Relaxed structures: CaPS3

In CaPS3, one S atom in 24 (site 3 of 3) was replaced by O, Te or I. All runs used one cell of 40 atoms, in which the atoms and the lattice relaxed.

CaPS3 (P21/c), relaxed in r2SCAN+rVV10:
{"group": "P2_1/c", "cell": {"a": 6.518, "b": 7.269, "c": 11.05, "beta": 124.05}, "sites": [["Ca", "4e", 0.2123, 0.1186, 0.2524], ["P", "4e", 0.1357, 0.6093, 0.0663], ["S", "4e", 0.0831, 0.1921, 0.934], ["S", "4e", 0.2779, 0.6944, 0.9532], ["S", "4e", 0.3842, 0.0067, 0.7613]]}

CaPS3 (P21/c), relaxed in HISS:
{"group": "P2_1/c", "cell": {"a": 6.58, "b": 7.293, "c": 11.141, "beta": 124.08}, "sites": [["Ca", "4e", 0.2146, 0.1179, 0.2531], ["P", "4e", 0.1331, 0.6078, 0.0654], ["S", "4e", 0.0789, 0.1955, 0.9322], ["S", "4e", 0.272, 0.6927, 0.9539], ["S", "4e", 0.38, 0.0061, 0.7572]]}

O substituting for S (site 3 of 3) in CaPS3 (P21/c), 1 in 24, relaxed in HSE06:
40
Lattice="6.555 -7.2852 -0.0155 -6.5826 -7.31 0.0122 6.2608 0.0097 -9.2544" pbc="T T T"
S 4.15 -2.205 -8.832
S 4.197 -9.536 -8.746
P 6.824 -11.697 -8.621
S 5.276 -5.852 -8.579
P 6.699 -4.423 -8.621
S 5.373 -13.103 -8.504
O 7.342 -11.054 -7.342
Ca 3.27 -11.811 -6.952
S 2.213 -7.265 -7.015
S 8.799 -7.246 -7.03
Ca 3.061 -4.448 -6.985
Ca -0.508 -8.178 -6.893
Ca 6.094 -8.17 -6.898
S 7.154 -3.577 -6.855
P 9.218 -8.086 -5.25
S 4.062 -2.256 -5.263
S 4.074 -9.522 -5.232
P 2.649 -8.081 -5.227
S 5.189 -5.85 -5.056
S -1.358 -5.908 -5.026
S 7.576 -8.713 -4.254
S 1.036 -8.711 -4.184
S 2.157 -12.365 -4.011
P -2.983 -6.524 -3.999
P 3.578 -6.477 -4.028
S 2.13 -5.051 -4.027
Ca 6.716 -6.398 -2.356
S -0.908 -3.701 -2.375
S -0.921 -10.976 -2.338
Ca 2.932 -10.066 -2.28
Ca 0.167 -6.432 -2.312
Ca 2.916 -2.796 -2.284
S -2.556 -7.38 -2.23
S 3.987 -7.294 -2.234
P -0.457 -10.161 -0.556
S 0.94 -8.694 -0.598
P -0.492 -2.856 -0.598
S 0.928 -1.413 -0.634
S 2.082 -12.379 -0.515
S 2.06 -5.054 -0.413

O substituting for S (site 3 of 3) in CaPS3 (P21/c), 1 in 24, relaxed in r2SCAN:
40
Lattice="6.5224 -7.2586 -0.0191 -6.5604 -7.2928 0.0175 6.2411 0.0152 -9.2346" pbc="T T T"
S 4.122 -2.189 -8.806
S 4.152 -9.495 -8.741
P 6.785 -11.645 -8.594
S 5.249 -5.849 -8.556
P 6.674 -4.416 -8.595
S 5.339 -13.062 -8.493
O 7.283 -10.979 -7.309
S 2.199 -7.235 -7.009
S 8.766 -7.219 -7.028
Ca 3.051 -4.429 -6.966
Ca 3.25 -11.774 -6.936
Ca -0.511 -8.151 -6.875
Ca 6.087 -8.191 -6.893
S 7.124 -3.558 -6.828
S 4.059 -9.506 -5.221
P 2.632 -8.059 -5.22
P 9.178 -8.061 -5.241
S 4.063 -2.256 -5.245
S 5.185 -5.833 -5.056
S -1.337 -5.881 -5.015
S 1.014 -8.686 -4.171
S 7.533 -8.693 -4.242
S 2.137 -12.318 -3.998
P -2.963 -6.501 -3.981
P 3.569 -6.449 -4.023
S 2.116 -5.022 -4.027
S -0.922 -10.949 -2.353
Ca 6.692 -6.378 -2.351
S -0.907 -3.692 -2.377
Ca 2.909 -10.03 -2.275
Ca 0.17 -6.407 -2.309
Ca 2.903 -2.786 -2.276
S -2.543 -7.359 -2.206
S 3.97 -7.272 -2.221
P -0.472 -10.12 -0.568
S 0.933 -8.655 -0.595
P -0.495 -2.843 -0.595
S 0.931 -1.399 -0.622
S 2.076 -12.336 -0.494
S 2.061 -5.044 -0.412

Te substituting for S (site 3 of 3) in CaPS3 (P21/c), 1 in 24, relaxed in HSE06:
40
Lattice="6.6375 -7.4013 0.0197 -6.6002 -7.3675 -0.0374 6.2493 -0.0271 -9.2892" pbc="T T T"
S 4.155 -9.713 -8.904
S 4.16 -2.331 -8.857
P 6.722 -11.968 -8.773
S 5.277 -13.395 -8.744
S 5.302 -5.941 -8.722
P 6.738 -4.502 -8.711
Ca 3.319 -11.989 -6.994
Ca -0.496 -8.247 -7.017
Ca 5.984 -8.156 -7.027
S 8.802 -7.353 -6.983
S 2.26 -7.285 -7.03
Ca 3.527 -4.57 -6.906
S 7.138 -3.68 -6.913
Te 7.204 -10.999 -6.632
S 4.067 -9.624 -5.322
P 2.659 -8.171 -5.262
S 4.11 -2.209 -5.272
P 9.281 -8.206 -5.218
S -1.387 -5.966 -5.119
S 5.279 -6.026 -5.037
S 1.033 -8.789 -4.243
S 2.216 -12.535 -4.055
S 7.716 -8.854 -4.115
P -3.005 -6.589 -4.078
P 3.64 -6.642 -4.007
S 2.268 -5.156 -3.955
S -0.902 -11.132 -2.442
Ca 0.174 -6.505 -2.378
S -0.904 -3.731 -2.402
Ca 2.966 -10.238 -2.329
S -2.562 -7.41 -2.289
Ca 6.793 -6.536 -2.342
Ca 2.999 -2.797 -2.264
S 4.071 -7.515 -2.246
S 0.941 -8.86 -0.673
P -0.471 -10.314 -0.65
P -0.469 -2.892 -0.62
S 0.943 -1.437 -0.624
S 2.083 -12.545 -0.546
S 2.105 -5.109 -0.44

Te substituting for S (site 3 of 3) in CaPS3 (P21/c), 1 in 24, relaxed in PBEsol:
40
Lattice="6.5295 -7.3053 0.0196 -6.4882 -7.2679 -0.0311 6.1492 -0.025 -9.0775" pbc="T T T"
S 4.059 -9.561 -8.689
S 4.053 -2.264 -8.653
S 5.175 -13.253 -8.56
S 5.187 -5.881 -8.568
P 6.628 -11.823 -8.533
P 6.642 -4.451 -8.503
Ca 5.873 -8.029 -6.868
S 8.666 -7.257 -6.906
S 2.234 -7.186 -6.936
Ca 3.272 -11.827 -6.837
Ca -0.488 -8.137 -6.843
Ca 3.455 -4.513 -6.772
S 7.013 -3.629 -6.688
Te 7.076 -10.818 -6.393
S 4.038 -9.528 -5.176
P 2.614 -8.078 -5.153
P 9.115 -8.109 -5.123
S 4.059 -2.214 -5.124
S -1.32 -5.858 -5
S 5.234 -5.913 -4.926
S 0.972 -8.701 -4.136
S 2.151 -12.345 -3.978
S 7.534 -8.758 -4.017
P -2.951 -6.494 -3.962
P 3.586 -6.538 -3.895
S 2.198 -5.058 -3.887
S -0.861 -10.994 -2.448
S -0.873 -3.683 -2.423
Ca 2.921 -10.106 -2.274
Ca 6.689 -6.451 -2.274
Ca 0.172 -6.424 -2.315
S -2.534 -7.321 -2.16
Ca 2.955 -2.77 -2.223
S 4.002 -7.424 -2.126
P -0.45 -10.166 -0.642
S 0.97 -8.706 -0.619
P -0.462 -2.834 -0.629
S 0.967 -1.387 -0.587
S 2.114 -12.402 -0.503
S 2.126 -5.072 -0.432

Te substituting for S (site 3 of 3) in CaPS3 (P21/c), 1 in 24, relaxed in r2SCAN:
40
Lattice="6.6155 -7.3945 0.0164 -6.5798 -7.3621 -0.0361 6.2326 -0.0277 -9.2656" pbc="T T T"
S 4.133 -9.701 -8.883
P 6.703 -11.963 -8.751
S 4.133 -2.324 -8.835
S 5.262 -13.397 -8.725
S 5.285 -5.943 -8.705
P 6.728 -4.505 -8.687
Ca 3.313 -11.981 -6.977
Ca -0.495 -8.247 -6.995
Ca 5.96 -8.152 -7.011
S 2.255 -7.284 -7.026
S 8.772 -7.347 -6.983
Ca 3.519 -4.571 -6.894
S 7.118 -3.68 -6.884
Te 7.184 -10.986 -6.613
S 4.06 -9.625 -5.306
P 2.646 -8.174 -5.253
S 4.098 -2.216 -5.256
P 9.247 -8.199 -5.213
S -1.37 -5.963 -5.101
S 5.277 -6.019 -5.026
S 1.012 -8.787 -4.23
S 7.674 -8.837 -4.109
P -2.99 -6.58 -4.058
S 2.208 -12.517 -4.043
P 3.631 -6.629 -3.996
S 2.256 -5.146 -3.944
S -0.899 -11.125 -2.451
Ca 0.175 -6.498 -2.367
S -0.899 -3.727 -2.412
Ca 2.955 -10.227 -2.326
S -2.555 -7.404 -2.266
Ca 6.774 -6.528 -2.337
Ca 2.986 -2.793 -2.263
S 4.06 -7.509 -2.235
P -0.472 -10.294 -0.66
S 0.948 -8.841 -0.667
P -0.476 -2.884 -0.625
S 0.942 -1.431 -0.619
S 2.089 -12.54 -0.539
S 2.118 -5.112 -0.438

I substituting for S (site 3 of 3) in CaPS3 (P21/c), 1 in 24, spin-polarized, relaxed in HSE06:
40
Lattice="6.5957 -7.3961 0.0483 -6.6394 -7.4345 -0.1642 6.1398 -0.0545 -9.3273" pbc="T T T"
S 4.985 -13.557 -8.962
P 6.496 -12.192 -8.993
S 3.985 -9.853 -9.018
S 3.982 -2.406 -8.91
S 5.126 -5.982 -8.784
P 6.574 -4.555 -8.771
Ca -0.647 -8.322 -7.235
Ca 5.811 -8.227 -7.183
Ca 3.101 -12.098 -7.126
S 2.143 -7.29 -7.094
S 6.947 -3.735 -6.961
S 8.624 -7.372 -6.924
Ca 3.523 -4.565 -6.829
I 7.207 -10.895 -6.541
S 3.944 -9.678 -5.452
S -1.455 -6.006 -5.362
P 2.553 -8.211 -5.344
S 4.065 -2.177 -5.286
P 9.189 -8.172 -5.155
S 5.235 -6.138 -5.082
S 0.943 -8.827 -4.302
P -3.027 -6.608 -4.254
S 2.142 -12.558 -4.197
P 3.571 -6.713 -4.067
S 2.256 -5.181 -3.994
S 7.715 -8.766 -3.919
S -1.002 -11.154 -2.581
S -2.528 -7.411 -2.471
Ca 2.878 -10.319 -2.427
Ca 0.19 -6.541 -2.412
Ca 6.686 -6.511 -2.363
S -0.92 -3.745 -2.43
S 3.969 -7.592 -2.305
Ca 2.975 -2.748 -2.223
S 1.954 -12.692 -0.773
P -0.546 -10.432 -0.75
S 0.876 -8.978 -0.709
P -0.531 -2.915 -0.633
S 0.873 -1.45 -0.596
S 2.06 -5.131 -0.445

I substituting for S (site 3 of 3) in CaPS3 (P21/c), 1 in 24, spin-polarized, relaxed in PBEsol:
40
Lattice="6.4776 -7.3005 0.0215 -6.5224 -7.3405 -0.1425 6.0616 -0.0582 -9.103" pbc="T T T"
S 4.894 -13.428 -8.777
S 3.906 -9.71 -8.796
P 6.435 -12.073 -8.721
S 3.907 -2.343 -8.706
S 5.031 -5.922 -8.64
P 6.5 -4.506 -8.562
Ca 3.069 -11.943 -6.971
Ca -0.609 -8.226 -7.021
Ca 5.696 -8.104 -7.024
S 2.14 -7.199 -7.011
S 8.489 -7.274 -6.868
Ca 3.465 -4.52 -6.711
S 6.838 -3.69 -6.733
I 7.079 -10.728 -6.341
S 3.914 -9.594 -5.297
P 2.512 -8.122 -5.239
S -1.368 -5.911 -5.192
P 9.016 -8.076 -5.079
S 4.013 -2.19 -5.132
S 5.196 -6.031 -4.979
S 0.876 -8.74 -4.216
S 2.071 -12.377 -4.107
P -2.969 -6.524 -4.107
P 3.526 -6.618 -3.96
S 2.193 -5.088 -3.927
S 7.52 -8.659 -3.844
S -0.942 -11.027 -2.576
S -0.88 -3.693 -2.457
Ca 2.834 -10.187 -2.367
Ca 0.18 -6.462 -2.36
S -2.5 -7.35 -2.317
Ca 6.586 -6.419 -2.286
S 3.902 -7.503 -2.185
Ca 2.938 -2.738 -2.204
S 2.008 -12.544 -0.716
P -0.518 -10.298 -0.727
S 0.901 -8.829 -0.665
P -0.51 -2.851 -0.65
S 0.915 -1.398 -0.567
S 2.084 -5.09 -0.444

I substituting for S (site 3 of 3) in CaPS3 (P21/c), 1 in 24, spin-polarized, relaxed in r2SCAN:
40
Lattice="6.5645 -7.3892 0.0354 -6.6136 -7.4328 -0.154 6.1292 -0.0542 -9.3008" pbc="T T T"
P 6.484 -12.202 -8.964
S 3.965 -9.842 -8.995
S 4.964 -13.565 -8.942
S 3.961 -2.402 -8.898
S 5.114 -5.983 -8.773
P 6.567 -4.555 -8.746
Ca -0.631 -8.323 -7.193
Ca 5.783 -8.22 -7.17
Ca 3.1 -12.088 -7.108
S 2.143 -7.288 -7.094
S 8.591 -7.356 -6.931
S 6.931 -3.73 -6.931
Ca 3.516 -4.566 -6.821
I 7.18 -10.879 -6.522
S 3.935 -9.682 -5.431
P 2.541 -8.212 -5.336
S -1.424 -6.001 -5.321
S 4.051 -2.183 -5.268
P 9.147 -8.16 -5.157
S 5.232 -6.129 -5.073
S 0.92 -8.826 -4.302
S 2.129 -12.541 -4.18
P -3.006 -6.602 -4.22
P 3.565 -6.704 -4.054
S 2.245 -5.171 -3.984
S 7.663 -8.748 -3.923
S -0.997 -11.154 -2.587
Ca 2.869 -10.31 -2.416
S -2.516 -7.422 -2.438
Ca 0.19 -6.537 -2.404
Ca 6.664 -6.501 -2.357
S -0.908 -3.743 -2.443
S 3.957 -7.589 -2.29
Ca 2.959 -2.751 -2.23
S 1.971 -12.691 -0.754
P -0.548 -10.425 -0.752
S 0.876 -8.966 -0.706
P -0.529 -2.906 -0.641
S 0.879 -1.44 -0.592
S 2.071 -5.131 -0.442

I substituting for S (site 3 of 3) in CaPS3 (P21/c), 1 in 24, spin-polarized, relaxed in r2SCAN+rVV10:
40
Lattice="6.5069 -7.349 0.0206 -6.5532 -7.3904 -0.1408 6.093 -0.0566 -9.218" pbc="T T T"
S 4.929 -13.504 -8.875
P 6.452 -12.146 -8.864
S 3.936 -9.78 -8.912
S 3.931 -2.38 -8.828
S 5.078 -5.957 -8.726
P 6.534 -4.533 -8.671
Ca -0.612 -8.28 -7.106
Ca 5.738 -8.162 -7.102
S 2.145 -7.254 -7.061
Ca 3.097 -12.014 -7.046
S 8.537 -7.316 -6.916
S 6.883 -3.712 -6.852
Ca 3.482 -4.548 -6.795
I 7.116 -10.81 -6.456
S 3.924 -9.64 -5.366
P 2.527 -8.173 -5.295
S -1.38 -5.967 -5.244
S 4.02 -2.191 -5.209
P 9.066 -8.119 -5.135
S 5.206 -6.077 -5.036
S 0.897 -8.788 -4.274
P -2.976 -6.568 -4.16
S 2.104 -12.467 -4.147
P 3.541 -6.661 -4.018
S 2.214 -5.137 -3.961
S 7.566 -8.695 -3.913
S -0.965 -11.096 -2.576
Ca 2.85 -10.255 -2.394
S -2.505 -7.397 -2.377
Ca 0.188 -6.51 -2.383
S -0.883 -3.719 -2.45
S 3.926 -7.546 -2.253
Ca 6.621 -6.463 -2.329
Ca 2.931 -2.754 -2.23
S 1.998 -12.619 -0.716
P -0.532 -10.364 -0.738
S 0.889 -8.904 -0.685
P -0.515 -2.88 -0.647
S 0.897 -1.421 -0.577
S 2.079 -5.11 -0.442

I substituting for S (site 3 of 3) in CaPS3 (P21/c), 1 in 24, spin-polarized, relaxed in HISS:
40
Lattice="6.5785 -7.3668 0.0371 -6.6219 -7.405 -0.153 6.1392 -0.0546 -9.3077" pbc="T T T"
P 6.484 -12.139 -8.982
S 4.001 -9.811 -9.006
S 4.988 -13.496 -8.939
S 3.99 -2.401 -8.911
S 5.132 -5.955 -8.77
P 6.569 -4.536 -8.756
Ca -0.628 -8.283 -7.199
Ca 5.82 -8.185 -7.16
Ca 3.106 -12.036 -7.112
S 2.15 -7.264 -7.072
S 6.937 -3.723 -6.955
S 8.623 -7.341 -6.915
Ca 3.508 -4.545 -6.836
I 7.183 -10.863 -6.526
S 3.944 -9.633 -5.442
P 2.56 -8.178 -5.331
S -1.447 -5.987 -5.319
S 4.055 -2.167 -5.278
P 9.178 -8.136 -5.155
S 5.215 -6.106 -5.071
S 0.957 -8.797 -4.303
S 2.147 -12.511 -4.184
P -3.018 -6.585 -4.229
P 3.565 -6.687 -4.062
S 2.253 -5.17 -3.982
S 7.703 -8.723 -3.934
S -0.991 -11.105 -2.57
S -2.531 -7.383 -2.455
Ca 2.887 -10.287 -2.406
Ca 0.184 -6.525 -2.416
Ca 6.677 -6.49 -2.373
S -0.899 -3.727 -2.424
S 3.966 -7.561 -2.312
Ca 2.964 -2.749 -2.22
S 1.946 -12.644 -0.747
P -0.539 -10.389 -0.75
S 0.877 -8.948 -0.709
P -0.521 -2.905 -0.634
S 0.871 -1.448 -0.593
S 2.05 -5.11 -0.436
